Crystal record: ZrTi2Cu (P4/mmm)

This crystal was derived from ZrTi2Pd (P4/mmm) by replacing Pd by Cu.

Structure relaxed by r2SCAN in a DFT program. Relaxed separately: PBEsol.

Computing times, on virtual CPUs of a shared AMD EPYC server
Method | k-points | One run
r2SCAN | 12×12×5 | 33 s on 1 CPU
PBEsol | 12×12×5 | 21 s on 1 CPU
r2SCAN+rVV10 | 12×12×5 | 18 s on 1 CPU
One run is the wall time to compute the 4-atom cell from scratch, at fixed geometry with those k-points, plus any analysis of its bands, orbitals and charges, which differs between methods.

The plasma energy is the unscreened one, from the bands' slopes on the Fermi surface, which was sampled on a fine grid of its own, and not on the k-mesh. It is not the plasmon's energy, which is shifted by transitions between bands. Among metals that have been measured, Drude fits to optical data mostly come within 10% of such values for simple and noble metals. They are up to about 40% lower for transition metals and their compounds, and lower still for strongly correlated ones. The mean over directions is a root mean square, and can be far from the value in any one direction: here the values in the basal plane and along c differ by a factor of up to 1.7. The resistivity is only the part that phonons cause in a perfect, ordered crystal, by the Boltzmann equation with harmonic phonons and no thermal expansion. In tests, half of 74 compounds measured 1.1 to 2 times r2SCAN's value, or 1.2 to 2.1 times PBEsol's, in part from their defects. A quarter measured more, carbides often several times as much, and a few about a third less than was computed. With a mean free path under about 3 nm a real metal's resistivity begins to saturate. That is left out, and may be why PBEsol puts titanium's and vanadium's about 25% high. Vanadium's is 60% high in r2SCAN, which makes its coupling too strong. The mean over directions is the inverse of the mean conductivity, and is near a polycrystal's value.

data_ZrTi2Cu
_symmetry_space_group_name_H-M 'P4/mmm'
_symmetry_Int_Tables_number 123
_cell_length_a 3.037
_cell_length_b 3.037
_cell_length_c 7.455
_cell_angle_alpha 90
_cell_angle_beta 90
_cell_angle_gamma 90
loop_
_atom_site_label
_atom_site_fract_x
_atom_site_fract_y
_atom_site_fract_z
Ti1 0.5 0.5 0.2854
Zr1 0 0 0
Cu1 0 0 0.5

At 0 K, r2SCAN finds no imaginary vibration in a supercell of 128 atoms.

Method | Formation energy (eV/atom) | Volume per atom (Å³) | Resistivity from phonons at 300 K (mean over directions), in μΩ cm | Drude plasma energy (mean over directions), in eV
r2SCAN | −0.015 | 17.18 | 70.9 | 2.82
PBEsol | −0.030 | 16.64 | 58.8 | 3.05

It has no band gap in r2SCAN, and the states at the Fermi level are mainly Ti d. The force field EAM has no result, as it relaxes the crystal to another structure.